Relaxed structures: AgZn2

In AgZn2, a fraction x of the Zn atoms was replaced by Mg. Every composition used one cell of 12 atoms with 8 of these sites, and the atoms and the lattice relaxed.

AgZn2 (P63/mmc), relaxed in LDA (VASP):
{"group": "P6_3/mmc", "cell": {"a": 4.997, "c": 7.859}, "sites": [["Ag", "4f", "1/3", "2/3", 0.0625], ["Zn", "2a", 0, 0, 0], ["Zn", "6h", 0.1719, 0.3437, 0.75]]}

Ag2MgZn3 (Cmcm), unstable to distortion according to a learned potential, relaxed in PBEsol (our DFT code):
{"group": "Cmcm", "cell": {"a": 5.062, "b": 9.341, "c": 7.988}, "sites": [["Ag", "8f", 0, 0.3328, 0.062], ["Mg", "4c", 0, 0.1838, 0.75], ["Zn", "4a", 0, 0, 0], ["Zn", "8g", 0.2405, 0.4285, 0.75]]}

Ag2MgZn3 (Cmcm), unstable to distortion according to a learned potential, relaxed in LDA (SIESTA):
{"group": "Cmcm", "cell": {"a": 4.959, "b": 9.065, "c": 7.921}, "sites": [["Ag", "8f", 0, 0.3334, 0.0614], ["Mg", "4c", 0, 0.1808, 0.75], ["Zn", "4a", 0, 0, 0], ["Zn", "8g", 0.2436, 0.4243, 0.75]]}

Ag2Mg3Zn (P63/mmc), unstable to distortion according to a learned potential, relaxed in PBEsol (our DFT code):
{"group": "P6_3/mmc", "cell": {"a": 5.739, "c": 7.833}, "sites": [["Ag", "4f", "1/3", "2/3", 0.0685], ["Mg", "6h", 0.1722, 0.3445, 0.75], ["Zn", "2a", 0, 0, 0]]}

Ag2Mg3Zn (P63/mmc), unstable to distortion according to a learned potential, relaxed in LDA (SIESTA):
{"group": "P6_3/mmc", "cell": {"a": 5.554, "c": 7.847}, "sites": [["Ag", "4f", "1/3", "2/3", 0.0673], ["Mg", "6h", 0.1715, 0.343, 0.75], ["Zn", "2a", 0, 0, 0]]}

AgMg2 (P63/mmc), unstable to distortion according to a learned potential, relaxed in PBEsol (our DFT code):
{"group": "P6_3/mmc", "cell": {"a": 5.574, "c": 8.944}, "sites": [["Ag", "4f", "1/3", "2/3", 0.0397], ["Mg", "2a", 0, 0, 0], ["Mg", "6h", 0.172, 0.344, 0.75]]}

AgMg2 (P63/mmc), unstable to distortion according to a learned potential, relaxed in LDA (VASP):
{"group": "P6_3/mmc", "cell": {"a": 5.54, "c": 8.572}, "sites": [["Ag", "4f", "1/3", "2/3", 0.0537], ["Mg", "2a", 0, 0, 0], ["Mg", "6h", 0.1734, 0.3468, 0.75]]}
